Relaxed structures: Ga2O3

One point defect at a time was put into Ga2O3: O vacancy (site 2 of 3); O vacancy (site 3 of 3). The perfect cell has 35 atoms. Its lattice was held, and the atoms relaxed.

A neutral O vacancy (site 2 of 3) in Ga2O3 (R3m), 35-atom cell, relaxed in r2SCAN (VASP):
{"group": "R3", "cell": {"a": 8.342, "c": 17.914}, "sites": [["Ga", "3a", 0, 0, 0.428], ["Ga", "3a", 0, 0, 0.9323], ["Ga", "9b", 0.0464, 0.2368, 0.5938], ["Ga", "9b", 0.0531, 0.2419, 0.0959], ["Ga", "9b", 0.1432, 0.7161, 0.9288], ["Ga", "9b", 0.1624, 0.707, 0.4291], ["O", "3a", 0, 0, 0.3167], ["O", "3a", 0, 0, 0.5399], ["O", "9b", 0.0512, 0.2403, 0.984], ["O", "9b", 0.0527, 0.2405, 0.21], ["O", "9b", 0.0569, 0.2454, 0.4298], ["O", "9b", 0.1423, 0.7203, 0.7646], ["O", "9b", 0.1474, 0.7083, 0.3167], ["O", "9b", 0.1496, 0.7132, 0.5425]]}

A neutral O vacancy (site 2 of 3) in Ga2O3 (R3m), 35-atom cell, relaxed in PBEsol (VASP):
{"group": "R3", "cell": {"a": 8.343, "c": 17.908}, "sites": [["Ga", "3a", 0, 0, 0.1433], ["Ga", "3a", 0, 0, 0.6393], ["Ga", "9b", 0.0404, 0.829, 0.8091], ["Ga", "9b", 0.0495, 0.8101, 0.3093], ["Ga", "9b", 0.1429, 0.4298, 0.6443], ["Ga", "9b", 0.1444, 0.4249, 0.1424], ["O", "3a", 0, 0, 0.0315], ["O", "3a", 0, 0, 0.2546], ["O", "9b", 0.0416, 0.814, 0.9213], ["O", "9b", 0.0466, 0.8163, 0.6956], ["O", "9b", 0.0534, 0.8089, 0.4733], ["O", "9b", 0.1443, 0.4265, 0.2541], ["O", "9b", 0.1446, 0.4213, 0.8081], ["O", "9b", 0.1457, 0.4263, 0.028]]}

A neutral O vacancy (site 3 of 3) in Ga2O3 (R3m), 35-atom cell, relaxed in r2SCAN (VASP):
34
Lattice="-4.7295 -0.9102 -5.9713 1.5765 4.551 -5.9713 3.153 -3.6408 -5.9713" pbc="T T T"
O -0.014 0.009 -15.882
O -1.596 0.917 -14.062
O -0.068 -1.726 -13.89
O 1.54 0.889 -13.908
Ga -1.6 0.909 -12.244
O -1.582 -2.74 -11.887
Ga -0.022 -1.794 -11.904
O 3.129 0.002 -11.901
Ga 1.541 0.912 -11.917
O -0.09 0.051 -11.751
O -1.594 2.651 -11.771
O 0.013 -1.844 -9.881
O 1.564 0.9 -9.9
Ga -1.566 -2.723 -9.012
Ga -3.105 0.022 -8.962
Ga 3.133 -0.017 -9.012
Ga 1.548 2.756 -9.017
Ga 1.577 -2.732 -8.917
Ga -0.004 -0.006 -8.902
Ga -1.617 2.732 -8.909
O 0.031 1.821 -7.952
O -1.593 -0.988 -7.926
O 1.553 -0.892 -7.935
O -1.6 0.908 -5.982
Ga 1.572 4.536 -5.96
O -0.009 -1.815 -5.895
Ga -1.605 -0.925 -5.934
Ga 1.574 -0.902 -5.945
Ga -0.011 1.817 -5.939
O 1.613 0.945 -5.826
O -1.585 -0.879 -3.909
O 1.568 -0.914 -3.94
O -0.053 1.827 -3.919
O 0.027 0.001 -1.981
